Relaxed structures: BaTiO3

The amount of Ir in BaTiO3 was varied, by putting it in place of one Ti atom in cells of 40 and 20 atoms. In each cell the atoms and the lattice relaxed.

Ir substituting for Ti in BaTiO3 (Amm2), 12.5% Ir, spin-polarized, relaxed in PBEsol:
{"group": "Fmm2", "cell": {"a": 11.266, "b": 15.851, "c": 11.278}, "sites": [["Ba", "8c", 0, 0.1247, 0.1229], ["Ba", "8c", 0, 0.1247, 0.6229], ["Ba", "16e", 0.2499, 0.1247, 0.8726], ["Ir", "4a", 0, 0, 0.3754], ["O", "8c", 0, 0.1249, 0.3755], ["O", "8c", 0, 0.1257, 0.8769], ["O", "8d", 0.1225, 0, 0.7532], ["O", "8d", 0.1262, 0, 0.0019], ["O", "8d", 0.1266, 0, 0.5021], ["O", "8d", 0.1266, 0, 0.2488], ["O", "16e", 0.1236, 0.2496, 0.754], ["O", "16e", 0.1262, 0.2498, 0.0038], ["O", "16e", 0.2495, 0.1252, 0.6267], ["Ti", "4a", 0, 0, 0.8673], ["Ti", "8b", 0.25, 0.25, 0.1168], ["Ti", "8c", 0, 0.2488, 0.8671], ["Ti", "8d", 0.2458, 0, 0.1209]]}

Ir substituting for Ti in BaTiO3 (Amm2), 25% Ir, spin-polarized, relaxed in PBEsol:
{"group": "Fmm2", "cell": {"a": 7.94, "b": 11.233, "c": 11.233}, "sites": [["Ba", "8b", 0.25, 0.25, 0.4997], ["Ba", "8d", 0.25, 0, 0.2497], ["Ir", "4a", 0, 0, 0.4997], ["O", "8b", 0.25, 0.25, 0.2497], ["O", "8c", 0, 0.1249, 0.1246], ["O", "8c", 0, 0.125, 0.8747], ["O", "8c", 0, 0.126, 0.3737], ["O", "8c", 0, 0.126, 0.6257], ["O", "8d", 0.2482, 0, 0.9997], ["Ti", "4a", 0, 0, 0.9998], ["Ti", "8c", 0, 0.2499, 0.7498]]}
